Relaxed structures: Hf4Zr2CN5

Films of Hf4Zr2CN5 with (010) faces were cut to different thicknesses. Each has the bulk's composition, and bare surfaces. Indices refer to the conventional cell of the ordered crystal (C2/m). The in-plane lattice was held at the bulk's, and all atoms relaxed.

The (010) surface of Hf4Zr2CN5 (C2/m), 4.8 Å film, relaxed in r2SCAN:
12
Lattice="5.5951 0.0002 0 -1.8715 5.2664 0 0 0 16.299" pbc="T T F"
N 0 0 6.6
Hf 3.71 1.291 6.628
N 1.862 2.633 6.601
Hf 0.013 3.976 6.628
N 2.798 0 8.149
Zr 0.92 1.325 8.149
C -0.936 2.633 8.149
Zr 2.804 3.942 8.149
N 0 0 9.699
Hf 3.71 1.291 9.671
N 1.862 2.633 9.698
Hf 0.013 3.976 9.671

The (010) surface of Hf4Zr2CN5 (C2/m), 4.8 Å film, relaxed in PBEsol:
12
Lattice="5.5598 -0.0001 0 -1.8599 5.2342 0 0 0 16.299" pbc="T T F"
N 0 0 6.597
Hf 3.695 1.294 6.644
N 1.85 2.617 6.597
Hf 0.005 3.94 6.644
N 2.78 0 8.149
Zr 0.922 1.311 8.149
C -0.93 2.617 8.149
Zr 2.778 3.923 8.149
N 0 0 9.702
Hf 3.695 1.294 9.655
N 1.85 2.617 9.702
Hf 0.005 3.94 9.655

The (010) surface of Hf4Zr2CN5 (C2/m), 9.6 Å film, relaxed in r2SCAN:
24
Lattice="5.5951 0.0002 0 -1.8715 5.2664 0 0 0 21.1182" pbc="T T F"
N 0 0 6.59
Hf 3.711 1.291 6.626
N 1.862 2.633 6.593
Hf 0.013 3.975 6.626
Zr 0.916 1.325 8.039
Zr 2.807 3.942 8.039
N 2.798 0 8.124
C -0.936 2.633 8.095
Hf 3.732 1.334 9.716
Hf -0.008 3.932 9.716
N 0 0 9.785
N 1.862 2.633 9.782
N 2.798 0 11.336
N -0.936 2.633 11.333
Hf 0.927 1.299 11.402
Hf 2.796 3.967 11.402
C 0 0 13.024
N 1.862 2.633 12.994
Zr 3.743 1.308 13.08
Zr -0.019 3.958 13.08
N 2.798 0 14.525
Hf 0.948 1.342 14.493
N -0.936 2.633 14.528
Hf 2.775 3.925 14.493

The (010) surface of Hf4Zr2CN5 (C2/m), 9.6 Å film, relaxed in PBEsol:
24
Lattice="5.5598 -0.0001 0 -1.8599 5.2342 0 0 0 21.1182" pbc="T T F"
N 0 0 6.605
N 1.85 2.617 6.608
Hf 3.692 1.29 6.664
Hf 0.007 3.945 6.664
N 2.78 0 8.126
Zr 0.916 1.313 8.074
C -0.93 2.617 8.111
Zr 2.784 3.921 8.074
Hf 3.707 1.322 9.732
Hf -0.007 3.912 9.732
N 0 0 9.787
N 1.85 2.617 9.782
N 2.78 0 11.336
N -0.93 2.617 11.331
Hf 0.923 1.295 11.386
Hf 2.777 3.939 11.386
C 0 0 13.007
Zr 3.714 1.304 13.045
N 1.85 2.617 12.992
Zr -0.014 3.93 13.045
N 2.78 0 14.511
Hf 0.937 1.327 14.455
N -0.93 2.617 14.514
Hf 2.762 3.907 14.455

The (010) surface of Hf4Zr2CN5 (C2/m), 14.5 Å film, relaxed in r2SCAN:
36
Lattice="5.5951 0.0002 0 -1.8715 5.2664 0 0 0 25.9374" pbc="T T F"
N 0 0 6.59
Hf 3.713 1.293 6.626
N 1.862 2.633 6.596
Hf 0.01 3.974 6.626
Zr 0.916 1.325 8.028
Zr 2.807 3.942 8.028
N 2.798 0 8.094
C -0.936 2.633 8.068
Hf 3.727 1.338 9.714
Hf -0.004 3.929 9.714
N 0 0 9.787
N 1.862 2.633 9.779
N 2.798 0 11.325
N -0.936 2.633 11.319
Hf 0.928 1.302 11.381
Hf 2.796 3.964 11.381
C 0 0 12.969
Zr 3.762 1.3 12.969
N 1.862 2.633 12.969
Zr -0.038 3.967 12.969
N 2.798 0 14.612
Hf 0.928 1.302 14.556
N -0.936 2.633 14.618
Hf 2.796 3.964 14.556
N 0 0 16.151
Hf 3.727 1.338 16.223
N 1.862 2.633 16.158
Hf -0.004 3.929 16.223
N 2.798 0 17.844
Zr 0.916 1.325 17.909
C -0.936 2.633 17.869
Zr 2.807 3.942 17.909
N 0 0 19.347
Hf 3.713 1.293 19.311
N 1.862 2.633 19.342
Hf 0.01 3.974 19.311

The (010) surface of Hf4Zr2CN5 (C2/m), 14.5 Å film, relaxed in PBEsol:
36
Lattice="5.5598 -0.0001 0 -1.8599 5.2342 0 0 0 25.9374" pbc="T T F"
N 0 0 6.618
N 1.85 2.617 6.624
Hf 3.694 1.29 6.676
Hf 0.006 3.944 6.676
N 2.78 0 8.118
Zr 0.916 1.313 8.077
C -0.93 2.617 8.105
Zr 2.784 3.922 8.077
Hf 3.703 1.323 9.744
Hf -0.003 3.911 9.744
N 0 0 9.801
N 1.85 2.617 9.793
N 2.78 0 11.344
N -0.93 2.617 11.335
Hf 0.924 1.299 11.387
Hf 2.776 3.936 11.387
C 0 0 12.969
Zr 3.727 1.297 12.969
N 1.85 2.617 12.969
Zr -0.027 3.937 12.969
N 2.78 0 14.593
Hf 0.924 1.299 14.551
N -0.93 2.617 14.602
Hf 2.776 3.936 14.551
N 0 0 16.137
N 1.85 2.617 16.145
Hf 3.703 1.323 16.193
Hf -0.003 3.911 16.193
N 2.78 0 17.819
C -0.93 2.617 17.832
Zr 0.916 1.313 17.861
Zr 2.784 3.922 17.861
N 0 0 19.32
Hf 3.694 1.29 19.261
N 1.85 2.617 19.314
Hf 0.006 3.944 19.261
